HfZr7C4P (R3m)

This crystal was modelled from Hf8C4N (R-3m) by replacing 87.5% of the Hf by Zr in an ordered pattern, then replacing N by P.

How was it computed?
Structure relaxed by r2SCAN in our DFT code. Relaxed separately: the hybrid HSE06 (our DFT code) and PBEsol (our DFT code).

Computing times, on virtual CPUs of a shared AMD EPYC server
Method | k-points | One run
r2SCAN (our DFT code) | 6×6×6 | 1.8 min on 1 CPU
PBEsol (our DFT code) | 6×6×6 | 69 s on 1 CPU
MS-PBEl (VASP) | 6×6×6 | not given
LAK (VASP) | 6×6×6 | not given
HSE06 (our DFT code) | 6×6×6 | 91 s on 8 CPUs
One run is the wall time to compute the 13-atom cell from scratch, at fixed geometry with those k-points, plus any analysis of its bands, orbitals and charges, which differs between methods.

The formation energy's elemental references include diamond-cubic C and orthorhombic P. HSE06 tends to make a metal's bands too wide and its moments too large, so a GGA is often nearer to measurement. The density of states is a broadened average over interpolated bands, and can be 20% or more from the value at the Fermi level itself.

Where are the atoms?
The crystal is trigonal, R3m (No. 160, hexagonal axes), with a = 6.731 Å, c = 17.132 Å. Its sites are C 3a (0, 0, 0.9998), 9b (0.5012, 0.0024, 0.0006); P 3a (0, 0, 0.4999); Hf 3a (0, 0, 0.7390); Zr 3a (0, 0, 0.2600), 9b (0.1653, 0.3306, 0.0727), 9b (0.5016, 0.0032, 0.2604).

What is known of its stability?
At 0 K, PBEsol finds no imaginary vibration at the zone centre.

What does the calculation predict?
Property | Method and value
Formation energy (eV/atom) | r2SCAN gives −0.941, HSE06 gives −0.941, PBEsol gives −0.855
Volume per atom (Å³) | r2SCAN gives 17.24, HSE06 gives 17.04, PBEsol gives 16.78
Bulk modulus (GPa) | r2SCAN gives 137, PBEsol gives 140
Density of states within 0.4 eV of E_F (states/eV per atom) | r2SCAN gives 0.37, HSE06 gives 0.28, PBEsol gives 0.42
Shear modulus (GPa) | r2SCAN gives 90, PBEsol gives 90
Debye temperature from elasticity (K) | r2SCAN gives 469, PBEsol gives 468

It has no band gap in r2SCAN, and the states at the Fermi level are mainly Zr d. It has none in HSE06 either. The machine-learned potential MACE-MPA-0 disagrees on the shear modulus, giving 57 GPa.